Relaxed structures: SrHfO3

One point defect at a time was put into SrHfO3: O vacancy; Sr vacancy. The perfect cell has 30 atoms. Its lattice was held, and the atoms relaxed.

SrHfO3 (R-3), relaxed in r2SCAN (VASP):
{"group": "R-3", "cell": {"a": 5.634, "c": 16.085}, "sites": [["Hf", "6c", 0, 0, 0.345], ["O", "18f", 0.0149, 0.4069, 0.9269], ["Sr", "6c", 0, 0, 0.1337]]}

SrHfO3 (R-3), relaxed in PBEsol (VASP):
{"group": "R-3", "cell": {"a": 5.616, "c": 15.959}, "sites": [["Hf", "6c", 0, 0, 0.3452], ["O", "18f", 0.0158, 0.6084, 0.9262], ["Sr", "6c", 0, 0, 0.1335]]}

A neutral O vacancy in SrHfO3 (R-3), 30-atom cell, relaxed in r2SCAN (VASP):
29
Lattice="-5.6336 0 0 2.8168 -4.8788 0 0 0 16.0852" pbc="T T T"
Hf -2.802 -1.625 0.194
O -0.538 -4.803 1.183
O 1.641 -2.959 1.183
O -1.052 -1.994 1.185
Sr -5.611 -0.003 2.125
Sr 0.023 -3.267 3.235
O -4.512 -1.231 4.122
O -1.567 -0.359 4.136
O -2.243 -3.342 4.228
Hf -2.817 -1.628 5.155
Hf -0.006 -0.056 5.515
O -1.23 -1.298 6.562
O -3.92 -0.451 6.551
Sr -0.059 -3.252 7.499
Sr -2.836 -1.602 8.606
O 1.047 -4.496 9.545
O 0.537 -1.687 9.542
O -1.645 -3.525 9.552
Hf 2.8 -4.865 10.535
Hf -0.013 -3.238 10.913
O -1.196 -4.588 11.896
O 1.745 -3.596 11.9
O -0.578 -1.54 11.903
Sr -2.821 -1.616 12.884
Sr -2.812 -4.872 13.933
O -1.744 -2.894 14.914
O -4.438 -1.902 14.917
O -2.237 -0.069 14.912
Hf 0.013 -3.25 15.905

A neutral O vacancy in SrHfO3 (R-3), 30-atom cell, relaxed in PBEsol (VASP):
29
Lattice="-5.6159 0 0 2.808 -4.8635 0 0 0 15.9588" pbc="T T T"
Hf -2.792 -1.618 0.196
O -0.532 -4.782 1.186
O 1.633 -2.949 1.185
O -1.043 -1.988 1.186
Sr -2.783 -4.863 2.102
Sr 0.027 -3.255 3.217
O -4.493 -1.22 4.08
O -1.551 -0.362 4.091
O -2.233 -3.335 4.187
Hf -2.801 -1.619 5.113
Hf 0.001 -0.064 5.473
O -1.231 -1.285 6.527
O -3.906 -0.465 6.514
Sr -0.065 -3.242 7.432
Sr -2.83 -1.601 8.548
O 1.037 -4.479 9.458
O -1.639 -3.515 9.465
O 0.53 -1.687 9.456
Hf 2.788 -4.851 10.448
Hf -0.016 -3.229 10.828
O -1.2 -4.576 11.812
O 1.74 -3.586 11.815
O -0.581 -1.531 11.817
Sr -2.815 -1.611 12.779
Sr -2.804 -4.856 13.827
O -1.743 -2.882 14.789
O -4.42 -1.892 14.792
O -2.23 -0.072 14.786
Hf 0.013 -3.237 15.779

A neutral Sr vacancy in SrHfO3 (R-3), 30-atom cell, spin-polarized, relaxed in r2SCAN (VASP):
29
Lattice="-5.6336 0 0 2.8168 -4.8788 0 0 0 16.0852" pbc="T T T"
Hf -2.817 -1.626 0.282
O -0.528 -4.8 1.285
O 1.604 -2.936 1.285
O -1.077 -2.022 1.285
Sr 0 0 2.162
Sr 0 -3.253 3.281
O -2.259 -3.328 4.198
O -4.57 -1.258 4.198
O -1.622 -0.292 4.198
Hf -2.817 -1.626 5.194
Hf 0 0 5.565
O -3.365 -3.175 6.545
O -1.202 -1.326 6.545
O -3.884 -0.378 6.545
Sr 0 -3.253 7.439
Sr -2.817 -1.626 8.644
O 1.117 -4.46 9.42
O -1.604 -3.616 9.42
O 0.487 -1.681 9.42
Hf 0 0 10.564
Hf 0 -3.253 10.784
O -1.069 -4.725 11.668
O 1.809 -3.442 11.668
O -0.741 -1.591 11.668
Sr -2.817 -1.626 13.034
O -1.714 -2.8 15.022
O -4.384 -1.995 15.022
O -2.352 -0.085 15.022
Hf 0 -3.253 15.977

A neutral Sr vacancy in SrHfO3 (R-3), 30-atom cell, spin-polarized, relaxed in PBEsol (VASP):
29
Lattice="-5.6159 0 0 2.808 -4.8635 0 0 0 15.9588" pbc="T T T"
Hf -2.808 -1.621 0.275
O -0.519 -4.781 1.294
O 1.592 -2.923 1.294
O -1.073 -2.023 1.294
Sr 0 0 2.127
Sr 0 -3.242 3.258
O -2.254 -3.323 4.153
O -4.559 -1.25 4.153
O -1.611 -0.291 4.153
Hf -2.808 -1.621 5.148
Hf 0 0 5.52
O -3.354 -3.161 6.5
O -1.202 -1.324 6.5
O -3.868 -0.378 6.5
Sr 0 -3.242 7.376
Sr -2.808 -1.621 8.584
O 1.11 -4.446 9.33
O -1.597 -3.602 9.33
O 0.487 -1.679 9.33
Hf 0 0 10.485
Hf 0 -3.242 10.696
O -1.063 -4.718 11.582
O 1.81 -3.425 11.582
O -0.747 -1.584 11.582
Sr -2.808 -1.621 12.941
O -1.713 -2.791 14.905
O -4.369 -1.985 14.905
O -2.342 -0.088 14.905
Hf 0 -3.242 15.845
